Monoclinic Y8CoAgAu from first principles

Y8CoAgAu was built from Y8CoAg2 (C2/m) by replacing 50% of the Ag by Au in an ordered pattern.

How was it computed?
Structure relaxed by r2SCAN in the program VASP. Relaxed separately: PBEsol (VASP) and the machine-learned potential PET-OMat-S.

Computing times, on virtual CPUs of a shared Intel Xeon server
Method | k-points | One run
r2SCAN (VASP) | 7×7×5 | not given
PBEsol (VASP) | 7×7×5 | not given
TPSS (Quantum ESPRESSO) | 7×7×5 | 50 min on 16 CPUs
MS-B86bl (VASP) | 7×7×5 | not given
PET-OMat-S | n/a | under 1 s on 1 CPU
One run is the wall time to compute the 11-atom cell from scratch, at fixed geometry with those k-points, plus any analysis of its bands, orbitals and charges, which differs between methods.

The properties listed below are for a state with no moment on Co. Optical values are for the mean permittivity over polarisations, from direct transitions, broadened by 0.1 eV or more, and lack excitons, local fields and phonons. They have a k-mesh of their own (10×10×8), which can leave them a few per cent off. Free electrons have Gaussian fillings of 0.2 eV here, and an assumed damping of 0.1 eV. In tests on known metals, the reflectance of orange or red light was typically 5 points off, but up to 30 in coloured ones such as copper and gold. In tests on known crystals, the index and extinction at 193 nm were typically 0.1 off, and at times 0.6.

What does the calculation predict?
Property | r2SCAN | PBEsol | PET-OMat-S
Formation energy (eV/atom) | −0.252 | −0.247 | −0.253
Volume per atom (Å³) | 26.61 | 25.35 | 26.66
Reflectance at 589 nm (%) | 51.2 | 53.8 | n/a
Refractive index at 589 nm | 2.66 | 2.75 | n/a
Extinction coefficient at 193 nm | 1.52 | 1.63 | n/a
Bulk modulus (GPa) | n/a | n/a | 51

It has no band gap in r2SCAN.

What is known of its stability?
At 0 K, PET-OMat-S finds no imaginary vibration in a supercell of 22 atoms.

Where are the atoms?
The crystal is monoclinic (Cm). Its primitive cell in fractional coordinates:
a, b, c = 9.104, 9.104, 6.766 Å; α, β, γ = 106.46°, 106.46°, 33.12°
Co 0.9992 0.9992 0.0009
Y 0.0898 0.0898 0.4273
Y 0.9122 0.9122 0.5703
Y 0.1589 0.1589 0.9666
Y 0.8406 0.8406 0.0304
Y 0.3003 0.3003 0.6854
Y 0.7037 0.7037 0.3105
Y 0.4698 0.4698 0.2131
Y 0.5289 0.5289 0.8038
Au 0.3131 0.3131 0.2747
Ag 0.6835 0.6835 0.7169